Relaxed structures: CsN2

In CsN2, every Cs atom was replaced by Rb, Sr or Ba. Each began in the structure of CsN2, and the atoms and the lattice relaxed within its symmetry.

CsN2 (I4/mmm), relaxed in PBEsol+D3(BJ) (GPAW):
{"group": "I4/mmm", "cell": {"a": 4.475, "c": 7.134}, "sites": [["Cs", "2a", 0, 0, 0], ["N", "4e", 0, 0, 0.4186]]}

CsN2 (I4/mmm), relaxed in PBE (SIESTA):
{"group": "I4/mmm", "cell": {"a": 4.634, "c": 7.336}, "sites": [["Cs", "2a", 0, 0, 0], ["N", "4e", 0, 0, 0.4179]]}

RbN2 (I4/mmm), relaxed in PBEsol+D3(BJ) (GPAW):
{"group": "I4/mmm", "cell": {"a": 4.206, "c": 6.773}, "sites": [["N", "4e", 0, 0, 0.4138], ["Rb", "2a", 0, 0, 0]]}

RbN2 (I4/mmm), relaxed in r2SCAN (VASP):
{"group": "I4/mmm", "cell": {"a": 4.311, "c": 6.912}, "sites": [["N", "4e", 0, 0, 0.4153], ["Rb", "2a", 0, 0, 0]]}

RbN2 (I4/mmm), relaxed in PBE (SIESTA):
{"group": "I4/mmm", "cell": {"a": 4.386, "c": 6.963}, "sites": [["N", "4e", 0, 0, 0.4134], ["Rb", "2a", 0, 0, 0]]}

SrN2 (I4/mmm), relaxed in PBEsol+D3(BJ) (GPAW):
{"group": "I4/mmm", "cell": {"a": 3.732, "c": 6.193}, "sites": [["N", "4e", 0, 0, 0.3995], ["Sr", "2a", 0, 0, 0]]}

BaN2 (I4/mmm), relaxed in PBEsol (VASP):
{"group": "I4/mmm", "cell": {"a": 4.032, "c": 6.546}, "sites": [["Ba", "2a", 0, 0, 0], ["N", "4e", 0, 0, 0.4057]]}

BaN2 (I4/mmm), relaxed in PBEsol+D3(BJ) (GPAW):
{"group": "I4/mmm", "cell": {"a": 4.003, "c": 6.543}, "sites": [["Ba", "2a", 0, 0, 0], ["N", "4e", 0, 0, 0.406]]}

BaN2 (I4/mmm), relaxed in PBE (SIESTA):
{"group": "I4/mmm", "cell": {"a": 4.111, "c": 6.668}, "sites": [["Ba", "2a", 0, 0, 0], ["N", "4e", 0, 0, 0.4046]]}

RbN2 (I4/mmm), held on the lattice of CsN2, relaxed in PBEsol (VASP):
{"group": "I4/mmm", "cell": {"a": 4.549, "c": 7.196}, "sites": [["N", "4e", 0, 0, 0.4183], ["Rb", "2a", 0, 0, 0]]}

RbN2 (I4/mmm), held on the lattice of CsN2, relaxed in PBEsol+D3(BJ) (GPAW):
{"group": "I4/mmm", "cell": {"a": 4.475, "c": 7.134}, "sites": [["N", "4e", 0, 0, 0.4181], ["Rb", "2a", 0, 0, 0]]}

RbN2 (I4/mmm), held on the lattice of CsN2, relaxed in r2SCAN (VASP):
{"group": "I4/mmm", "cell": {"a": 4.602, "c": 7.303}, "sites": [["N", "4e", 0, 0, 0.4197], ["Rb", "2a", 0, 0, 0]]}

RbN2 (I4/mmm), held on the lattice of CsN2, relaxed in PBE (SIESTA):
{"group": "I4/mmm", "cell": {"a": 4.634, "c": 7.336}, "sites": [["N", "4e", 0, 0, 0.4174], ["Rb", "2a", 0, 0, 0]]}
